Relaxed structures: Rb2ZrBr6

Films of Rb2ZrBr6 with (111) faces were cut to different thicknesses. Each has the bulk's composition, and bare surfaces. Indices refer to the conventional cell of the ordered crystal (Fm-3m). The in-plane lattice was held at the bulk's, and all atoms relaxed.

Rb2ZrBr6 (Fm-3m), relaxed in r2SCAN+rVV10 (our DFT code):
{"group": "Fm-3m", "cell": {"a": 10.595}, "sites": [["Br", "24e", 0, 0, 0.2478], ["Rb", "8c", 0.25, 0.25, 0.25], ["Zr", "4a", 0, 0, 0]]}

The (111) surface of Rb2ZrBr6 (Fm-3m), 6.1 Å film, relaxed in HSE06 (our DFT code):
9
Lattice="7.7181 0 0 -3.859 6.684 0 0 0 16.0646" pbc="T T F"
Br -1.858 3.383 6.51
Br 1.858 3.383 6.51
Br 0 6.602 6.51
Rb 0 0 6.839
Zr 0 4.456 8.032
Rb 3.859 2.228 9.226
Br 0 2.31 9.554
Br -1.858 5.529 9.554
Br 1.858 5.529 9.554

The (111) surface of Rb2ZrBr6 (Fm-3m), 6.1 Å film, relaxed in PBEsol (GPAW):
9
Lattice="7.5027 0 0 -3.7513 6.4975 0 0 0 16.0646" pbc="T T F"
Br -1.847 3.265 6.512
Br 1.847 3.265 6.512
Br 0 6.465 6.512
Rb 0 0 6.834
Zr 0 4.332 8.032
Rb 3.751 2.166 9.231
Br 0 2.199 9.552
Br -1.847 5.398 9.552
Br 1.847 5.398 9.552

The (111) surface of Rb2ZrBr6 (Fm-3m), 6.1 Å film, relaxed in r2SCAN (our DFT code):
9
Lattice="7.6153 0 0 -3.8077 6.5951 0 0 0 16.0646" pbc="T T F"
Br -1.862 3.321 6.505
Br 1.863 3.321 6.505
Br 0 6.547 6.505
Rb 0 0 6.81
Zr 0 4.397 8.032
Rb 3.808 2.198 9.255
Br 0 2.246 9.559
Br -1.862 5.472 9.559
Br 1.862 5.472 9.559

The (111) surface of Rb2ZrBr6 (Fm-3m), 6.1 Å film, relaxed in r2SCAN+rVV10 (our DFT code):
9
Lattice="7.492 0 0 -3.746 6.4883 0 0 0 16.0646" pbc="T T F"
Br -1.855 3.255 6.505
Br 1.855 3.255 6.505
Br 0 6.467 6.505
Rb 0 0 6.787
Zr 0 4.326 8.032
Rb 3.746 2.163 9.278
Br 0 2.184 9.56
Br -1.855 5.396 9.56
Br 1.855 5.396 9.56

The (111) surface of Rb2ZrBr6 (Fm-3m), 12.3 Å film, relaxed in HSE06 (our DFT code):
18
Lattice="7.7181 0 0 -3.859 6.684 0 0 0 22.1938" pbc="T T F"
Br -1.877 3.373 6.428
Br 1.877 3.373 6.428
Br 0 6.623 6.428
Rb 0 0 6.781
Zr 0 4.456 7.878
Rb 3.859 2.228 9.544
Br 0 2.333 9.464
Br -1.839 5.518 9.464
Br 1.839 5.518 9.464
Rb 0 4.456 12.65
Br 2.02 1.166 12.729
Br 5.698 1.166 12.729
Br 3.859 4.351 12.729
Zr 3.859 2.228 14.315
Rb 0 0 15.413
Br 3.859 0.061 15.765
Br 1.982 3.311 15.765
Br 5.736 3.311 15.765

The (111) surface of Rb2ZrBr6 (Fm-3m), 12.3 Å film, relaxed in PBEsol (GPAW):
18
Lattice="7.5027 0 0 -3.7513 6.4975 0 0 0 22.1938" pbc="T T F"
Br -1.867 3.254 6.513
Br 1.867 3.254 6.513
Br 0 6.487 6.513
Rb 0 0 6.85
Zr 0 4.332 7.965
Br 0 2.219 9.541
Br -1.83 5.388 9.541
Br 1.83 5.388 9.541
Rb 3.751 2.166 9.572
Rb 0 4.332 12.621
Br 1.922 1.11 12.652
Br 5.581 1.11 12.652
Br 3.751 4.278 12.652
Zr 3.751 2.166 14.229
Rb 0 0 15.344
Br 3.751 0.01 15.681
Br 1.884 3.244 15.681
Br 5.618 3.244 15.681

The (111) surface of Rb2ZrBr6 (Fm-3m), 12.3 Å film, relaxed in r2SCAN (our DFT code):
18
Lattice="7.6153 0 0 -3.8077 6.5951 0 0 0 22.1938" pbc="T T F"
Br -1.88 3.311 6.465
Br 1.88 3.311 6.465
Br 0 6.568 6.465
Rb 0 0 6.789
Zr 0 4.397 7.925
Br 0 2.267 9.51
Br -1.844 5.462 9.51
Br 1.844 5.462 9.51
Rb 3.808 2.198 9.559
Rb 0 4.397 12.634
Br 1.963 1.134 12.684
Br 5.652 1.134 12.684
Br 3.808 4.328 12.684
Zr 3.808 2.198 14.269
Rb 0 0 15.405
Br 3.808 0.027 15.729
Br 1.927 3.284 15.729
Br 5.688 3.284 15.729

The (111) surface of Rb2ZrBr6 (Fm-3m), 12.3 Å film, relaxed in r2SCAN+rVV10 (our DFT code):
18
Lattice="7.492 0 0 -3.746 6.4883 0 0 0 22.1938" pbc="T T F"
Br 3.746 0 6.508
Br -1.873 3.244 6.508
Br 1.873 3.244 6.508
Rb 0 0 6.809
Zr 0 4.326 7.973
Br 0 2.203 9.552
Rb 3.746 2.163 9.582
Br -1.838 5.387 9.552
Br 1.838 5.387 9.552
Br 1.908 1.101 12.642
Br 5.584 1.101 12.642
Rb 0 4.326 12.611
Br 3.746 4.286 12.642
Zr 3.746 2.163 14.221
Rb 0 0 15.385
Br 3.746 0 15.686
Br -1.873 3.244 15.686
Br 1.873 3.244 15.686

The (111) surface of Rb2ZrBr6 (Fm-3m), 18.4 Å film, relaxed in HSE06 (our DFT code):
27
Lattice="7.7181 0 0 -3.859 6.684 0 0 0 28.323" pbc="T T F"
Br -1.876 3.373 6.348
Br 1.876 3.373 6.348
Br 0 6.623 6.348
Rb 0 0 6.702
Zr 0 4.456 7.799
Br 0 2.333 9.385
Br -1.838 5.517 9.385
Br 1.838 5.517 9.385
Rb 3.859 2.228 9.455
Br 2.003 1.156 12.646
Br 5.716 1.156 12.646
Br 3.859 4.372 12.646
Rb 0 4.456 12.583
Zr 3.859 2.228 14.161
Rb 0 0 15.74
Br 3.859 0.084 15.677
Br 2.003 3.3 15.677
Br 5.716 3.3 15.677
Br 0 2.123 18.938
Rb 3.859 2.228 18.868
Br -2.021 5.623 18.938
Br 2.021 5.623 18.938
Zr 0 0 20.524
Rb 0 4.456 21.621
Br 1.876 1.083 21.975
Br 5.842 1.083 21.975
Br 3.859 4.517 21.975

The (111) surface of Rb2ZrBr6 (Fm-3m), 18.4 Å film, relaxed in PBEsol (GPAW):
27
Lattice="7.5027 0 0 -3.7513 6.4975 0 0 0 28.323" pbc="T T F"
Br -1.867 3.254 6.51
Br 1.867 3.254 6.51
Br 0 6.488 6.51
Rb 0 0 6.847
Zr 0 4.332 7.962
Br 0 2.219 9.539
Br -1.829 5.388 9.539
Br 1.829 5.388 9.539
Rb 3.751 2.166 9.569
Rb 0 4.332 12.624
Br 1.903 1.098 12.651
Br 5.6 1.098 12.651
Br 3.751 4.301 12.651
Zr 3.751 2.166 14.161
Rb 0 0 15.699
Br 3.751 0.031 15.672
Br 1.903 3.233 15.672
Br 5.6 3.233 15.672
Br 0 2.112 18.784
Rb 3.751 2.166 18.754
Br -1.922 5.441 18.784
Br 1.922 5.441 18.784
Zr 0 0 20.361
Rb 0 4.332 21.476
Br 1.867 1.078 21.813
Br 5.636 1.078 21.813
Br 3.751 4.342 21.813

The (111) surface of Rb2ZrBr6 (Fm-3m), 18.4 Å film, relaxed in r2SCAN (our DFT code):
27
Lattice="7.6153 0 0 -3.8077 6.5951 0 0 0 28.323" pbc="T T F"
Br -1.88 3.311 6.42
Br 1.88 3.311 6.42
Br 0 6.568 6.42
Rb 0 0 6.745
Zr 0 4.397 7.881
Rb 3.808 2.198 9.51
Br 0 2.267 9.466
Br -1.844 5.461 9.466
Br 1.844 5.461 9.466
Br 1.946 1.123 12.641
Br 5.669 1.123 12.641
Br 3.808 4.348 12.641
Rb 0 4.397 12.604
Zr 3.808 2.198 14.161
Rb 0 0 15.719
Br 3.808 0.049 15.682
Br 1.946 3.273 15.682
Br 5.669 3.273 15.682
Rb 3.808 2.198 18.813
Br 0 2.129 18.857
Br -1.964 5.53 18.857
Br 1.964 5.53 18.857
Zr 0 0 20.442
Rb 0 4.397 21.577
Br 1.88 1.086 21.903
Br 5.735 1.086 21.903
Br 3.808 4.424 21.903

The (111) surface of Rb2ZrBr6 (Fm-3m), 18.4 Å film, relaxed in r2SCAN+rVV10 (our DFT code):
27
Lattice="7.492 0 0 -3.746 6.4883 0 0 0 28.323" pbc="T T F"
Br 3.746 0 6.513
Br -1.873 3.244 6.513
Br 1.873 3.244 6.513
Rb 0 0 6.812
Zr 0 4.326 7.978
Br 0 2.203 9.556
Rb 3.746 2.163 9.584
Br -1.838 5.387 9.556
Br 1.838 5.387 9.556
Br 1.889 1.091 12.645
Br 5.603 1.091 12.645
Rb 0 4.326 12.625
Br 3.746 4.307 12.645
Zr 3.746 2.163 14.161
Rb 0 0 15.698
Br 3.746 0.019 15.678
Br 1.889 3.235 15.678
Br 5.603 3.235 15.678
Rb 3.746 2.163 18.739
Br 0 2.123 18.767
Br -1.908 5.427 18.767
Br 1.908 5.427 18.767
Zr 0 0 20.345
Rb 0 4.326 21.511
Br 1.873 1.082 21.81
Br 5.619 1.082 21.81
Br 3.746 4.325 21.81
